Relaxed structures: Co

Films of Co with (110) faces were cut to different thicknesses. Each has the bulk's composition, and bare surfaces. The in-plane lattice was held at the bulk's, and all atoms relaxed.

The (110) surface of Co (Fm-3m), 4.9 Å film, relaxed in PBE (VASP) (doubtful):
4
Lattice="3.4495 0 0 0 2.4391 0 0 0 16.6585" pbc="T T F"
Co 1.725 1.22 6.633
Co 0 0 7.654
Co 1.725 1.22 9.005
Co 0 0 10.025

The (110) surface of Co (Fm-3m), 7.3 Å film, relaxed in PBE (VASP) (doubtful):
6
Lattice="3.4495 0 0 0 2.4391 0 0 0 19.0975" pbc="T T F"
Co 1.725 1.22 6.612
Co 0 0 7.707
Co 1.725 1.22 8.933
Co 0 0 10.165
Co 1.725 1.22 11.39
Co 0 0 12.485

The (110) surface of Co (Fm-3m), 9.8 Å film, relaxed in PBE (VASP) (doubtful):
8
Lattice="3.4495 0 0 0 2.4391 0 0 0 21.5365" pbc="T T F"
Co 1.725 1.22 6.614
Co 0 0 7.688
Co 1.725 1.22 8.947
Co 0 0 10.179
Co 1.725 1.22 11.358
Co 0 0 12.59
Co 1.725 1.22 13.848
Co 0 0 14.922

The (110) surface of Co (Fm-3m), 12.2 Å film, relaxed in PBE (VASP) (doubtful):
10
Lattice="3.4495 0 0 0 2.4391 0 0 0 23.9754" pbc="T T F"
Co 1.725 1.22 6.609
Co 0 0 7.685
Co 1.725 1.22 8.949
Co 0 0 10.166
Co 1.725 1.22 11.368
Co 0 0 12.607
Co 1.725 1.22 13.81
Co 0 0 15.027
Co 1.725 1.22 16.291
Co 0 0 17.366
